Relaxed structures: Sn4Ge3Si3

The amount of As in Sn4Ge3Si3 was varied, by putting it in place of one Sn atom (site 2 of 4) in cells of 20 and 10 atoms. In each cell the atoms and the lattice relaxed.

Sn4Ge3Si3 (Imm2), relaxed in r2SCAN+D3(BJ) (VASP):
{"group": "Imm2", "cell": {"a": 4.184, "b": 4.206, "c": 29.813}, "sites": [["Ge", "2a", 0, 0, 0.1035], ["Ge", "2a", 0, 0, 0.7081], ["Ge", "2b", 0, 0.5, 0.254], ["Si", "2a", 0, 0, 0.2977], ["Si", "2a", 0, 0, 0.5003], ["Si", "2b", 0, 0.5, 0.8393], ["Sn", "2a", 0, 0, 0.8899], ["Sn", "2b", 0, 0.5, 0.0513], ["Sn", "2b", 0, 0.5, 0.4501], ["Sn", "2b", 0, 0.5, 0.6558]]}

Sn4Ge3Si3 (Imm2), relaxed in LDA (CP2K):
{"group": "Imm2", "cell": {"a": 4.135, "b": 4.156, "c": 29.331}, "sites": [["Ge", "2a", 0, 0, 0.1033], ["Ge", "2a", 0, 0, 0.7079], ["Ge", "2b", 0, 0.5, 0.2539], ["Si", "2a", 0, 0, 0.2978], ["Si", "2a", 0, 0, 0.5001], ["Si", "2b", 0, 0.5, 0.8399], ["Sn", "2a", 0, 0, 0.8904], ["Sn", "2b", 0, 0.5, 0.0511], ["Sn", "2b", 0, 0.5, 0.4499], ["Sn", "2b", 0, 0.5, 0.6557]]}

As substituting for Sn (site 2 of 4) in Sn4Ge3Si3 (Imm2), 12.5% As, relaxed in r2SCAN (VASP):
20
Lattice="-4.198 4.2055 0 -4.2003 -4.2077 0 2.1002 2.1039 14.8085" pbc="T T T"
Sn -4.199 2.102 1.448
Sn -4.2 -2.104 1.508
Sn -4.211 0.017 3.282
Sn -4.186 4.187 3.282
Si -6.299 -0.002 4.82
Si -2.1 -0.001 4.775
Si -2.105 -2.075 6.018
Si -2.095 2.074 6.018
Ge -4.2 -2.104 7.322
Ge -4.199 2.102 7.315
Ge -4.251 0 8.672
Ge -4.146 4.204 8.672
Sn -2.1 -0.001 10.191
As -2.098 4.206 10.171
Ge -6.296 2.032 11.669
Ge -2.101 2.172 11.669
Sn -4.199 2.102 13.26
Sn 0.001 2.103 13.252
Si -4.167 -0.005 14.775
Si -0.032 0.004 14.775

As substituting for Sn (site 2 of 4) in Sn4Ge3Si3 (Imm2), 12.5% As, relaxed in PBEsol (VASP):
20
Lattice="-4.1884 4.1963 0 -4.1918 -4.1997 0 2.0959 2.0998 14.7455" pbc="T T T"
Sn -4.189 2.097 1.435
Sn -4.191 -2.101 1.516
Sn -4.207 0.025 3.272
Sn -4.171 4.17 3.272
Si -6.285 -0.003 4.813
Si -2.095 -0.001 4.753
Si -2.102 -2.067 5.991
Si -2.088 2.066 5.991
Ge -4.191 -2.101 7.287
Ge -4.189 2.097 7.277
Ge -4.244 0 8.628
Ge -4.135 4.195 8.628
Sn -2.095 -0.001 10.144
As -2.093 4.197 10.122
Ge -6.281 2.023 11.618
Ge -2.097 2.172 11.618
Sn -4.189 2.097 13.208
Sn 0.001 2.099 13.196
Si -4.151 -0.007 14.715
Si -0.039 0.006 14.715

As substituting for Sn (site 2 of 4) in Sn4Ge3Si3 (Imm2), 12.5% As, relaxed in LDA (CP2K):
20
Lattice="-4.1329 4.1422 0 -4.1353 -4.1445 0 2.0676 2.0722 14.5355" pbc="T T T"
Sn -4.134 2.071 1.43
Sn -4.135 -2.073 1.488
Sn -4.147 0.016 3.201
Sn -4.12 4.125 3.201
Si -6.201 -0.002 4.716
Si -2.067 -0.001 4.668
Si -2.072 -2.043 5.901
Si -2.062 2.042 5.901
Ge -4.135 -2.073 7.189
Ge -4.134 2.071 7.183
Ge -4.179 0 8.515
Ge -4.088 4.141 8.515
Sn -2.067 -0.001 10.007
As -2.066 4.143 9.991
Ge -6.198 2.01 11.467
Ge -2.069 2.131 11.467
Sn -4.134 2.071 13.022
Sn 0.001 2.072 13.013
Si -4.103 -0.005 14.507
Si -0.031 0.004 14.507

As substituting for Sn (site 2 of 4) in Sn4Ge3Si3 (Imm2), 25% As, relaxed in r2SCAN (VASP):
10
Lattice="0 -4.2689 0 -4.1939 0 0 2.097 -2.1344 -14.3498" pbc="T T T"
Sn -2.097 -4.269 -12.933
Sn -2.097 -2.134 -11.158
Si 0 -2.134 -9.638
Si 0 -4.269 -8.461
Ge -2.097 -4.269 -7.164
Ge -2.097 -2.134 -5.857
As 0 -2.134 -4.483
Ge 0 -4.269 -3.183
Sn -2.097 -4.269 -1.594
Si -2.097 -2.134 -0.104

As substituting for Sn (site 2 of 4) in Sn4Ge3Si3 (Imm2), 25% As, relaxed in PBEsol (VASP):
10
Lattice="0 -4.258 0 -4.1914 0 0 2.0957 -2.129 -14.2834" pbc="T T T"
Sn -2.096 -4.258 -12.865
Sn -2.096 -2.129 -11.095
Si 0 -2.129 -9.585
Si 0 -4.258 -8.424
Ge -2.096 -4.258 -7.144
Ge -2.096 -2.129 -5.847
As 0 -2.129 -4.473
Ge 0 -4.258 -3.165
Sn -2.096 -4.258 -1.582
Si -2.096 -2.129 -0.096

As substituting for Sn (site 2 of 4) in Sn4Ge3Si3 (Imm2), 25% As, relaxed in r2SCAN+D3(BJ) (VASP):
10
Lattice="0 -4.2621 0 -4.1806 0 0 2.0903 -2.1311 -14.2641" pbc="T T T"
Sn -2.09 -4.262 -12.852
Sn -2.09 -2.131 -11.09
Si 0 -2.131 -9.569
Si 0 -4.262 -8.405
Ge -2.09 -4.262 -7.112
Ge -2.09 -2.131 -5.822
As 0 -2.131 -4.458
Ge 0 -4.262 -3.175
Sn -2.09 -4.262 -1.595
Si -2.09 -2.131 -0.11

As substituting for Sn (site 2 of 4) in Sn4Ge3Si3 (Imm2), 25% As, relaxed in LDA (CP2K):
10
Lattice="0 -4.2017 0 -4.1414 0 0 2.0707 -2.1008 -14.0819" pbc="T T T"
Sn -2.071 -4.202 -12.682
Sn -2.071 -2.101 -10.964
Si 0 -2.101 -9.475
Si 0 -4.202 -8.309
Ge -2.071 -4.202 -7.035
Ge -2.071 -2.101 -5.756
As 0 -2.101 -4.4
Ge 0 -4.202 -3.102
Sn -2.071 -4.202 -1.555
Si -2.071 -2.101 -0.09
